Relaxed structures: SnO2

In SnO2, one Sn atom in 8 was replaced by Mg, Zn or Pt. All runs used one cell of 24 atoms, in which the atoms and the lattice relaxed.

Mg substituting for Sn in SnO2 (P42/mnm), 1 in 8, spin-polarized, relaxed in r2SCAN (VASP):
{"group": "Immm", "cell": {"a": 6.74, "b": 6.762, "c": 12.785}, "sites": [["Mg", "2a", 0, 0, 0], ["O", "4g", 0, 0.3034, 0], ["O", "4h", 0, 0.3052, 0.5], ["O", "8l", 0, 0.3053, 0.2488], ["O", "8m", 0.1937, 0, 0.3749], ["O", "8m", 0.1966, 0, 0.1254], ["Sn", "2c", 0, 0, 0.5], ["Sn", "4i", 0, 0, 0.2477], ["Sn", "4j", 0, 0.5, 0.1237], ["Sn", "4j", 0, 0.5, 0.3749]]}

Mg substituting for Sn in SnO2 (P42/mnm), 1 in 8, spin-polarized, relaxed in PBEsol (VASP):
{"group": "Immm", "cell": {"a": 6.744, "b": 6.78, "c": 12.815}, "sites": [["Mg", "2a", 0, 0, 0], ["O", "4g", 0, 0.3038, 0], ["O", "4h", 0, 0.3055, 0.5], ["O", "8l", 0, 0.3057, 0.2482], ["O", "8m", 0.1929, 0, 0.3745], ["O", "8m", 0.1968, 0, 0.1251], ["Sn", "2c", 0, 0, 0.5], ["Sn", "4i", 0, 0, 0.2468], ["Sn", "4j", 0, 0.5, 0.1229], ["Sn", "4j", 0, 0.5, 0.3744]]}

Zn substituting for Sn in SnO2 (P42/mnm), 1 in 8, spin-polarized, relaxed in r2SCAN (VASP):
{"group": "Immm", "cell": {"a": 6.719, "b": 6.74, "c": 12.767}, "sites": [["O", "4g", 0, 0.3074, 0], ["O", "4h", 0, 0.3042, 0.5], ["O", "8l", 0, 0.3063, 0.2507], ["O", "8m", 0.193, 0, 0.1228], ["O", "8m", 0.1934, 0, 0.3736], ["Sn", "2c", 0, 0, 0.5], ["Sn", "4i", 0, 0, 0.2473], ["Sn", "4j", 0, 0.5, 0.125], ["Sn", "4j", 0, 0.5, 0.3765], ["Zn", "2a", 0, 0, 0]]}

Zn substituting for Sn in SnO2 (P42/mnm), 1 in 8, spin-polarized, relaxed in PBEsol (VASP) (doubtful):
{"group": "Immm", "cell": {"a": 6.731, "b": 6.75, "c": 12.811}, "sites": [["O", "4g", 0, 0.3045, 0], ["O", "4h", 0, 0.3049, 0.5], ["O", "8l", 0, 0.3064, 0.2495], ["O", "8m", 0.1928, 0, 0.3739], ["O", "8m", 0.1943, 0, 0.1237], ["Sn", "2c", 0, 0, 0.5], ["Sn", "4i", 0, 0, 0.2468], ["Sn", "4j", 0, 0.5, 0.1237], ["Sn", "4j", 0, 0.5, 0.3757], ["Zn", "2a", 0, 0, 0]]}

Pt substituting for Sn in SnO2 (P42/mnm), 1 in 8, relaxed in r2SCAN (VASP):
{"group": "Immm", "cell": {"a": 6.696, "b": 6.707, "c": 12.83}, "sites": [["O", "4e", 0.1967, 0.5, 0.5], ["O", "4f", 0.195, 0.5, 0], ["O", "8l", 0, 0.1905, 0.1228], ["O", "8l", 0, 0.1943, 0.3746], ["O", "8m", 0.1931, 0.5, 0.2487], ["Pt", "2a", 0, 0, 0], ["Sn", "2c", 0, 0, 0.5], ["Sn", "4i", 0, 0, 0.2494], ["Sn", "4j", 0, 0.5, 0.1234], ["Sn", "4j", 0, 0.5, 0.3746]]}

Pt substituting for Sn in SnO2 (P42/mnm), 1 in 8, relaxed in PBEsol (VASP):
{"group": "Immm", "cell": {"a": 6.697, "b": 6.709, "c": 12.863}, "sites": [["O", "4e", 0.1979, 0.5, 0.5], ["O", "4f", 0.1948, 0.5, 0], ["O", "8l", 0, 0.1892, 0.1218], ["O", "8l", 0, 0.1939, 0.3745], ["O", "8m", 0.1925, 0.5, 0.2486], ["Pt", "2a", 0, 0, 0], ["Sn", "2c", 0, 0, 0.5], ["Sn", "4i", 0, 0, 0.2491], ["Sn", "4j", 0, 0.5, 0.1234], ["Sn", "4j", 0, 0.5, 0.3748]]}
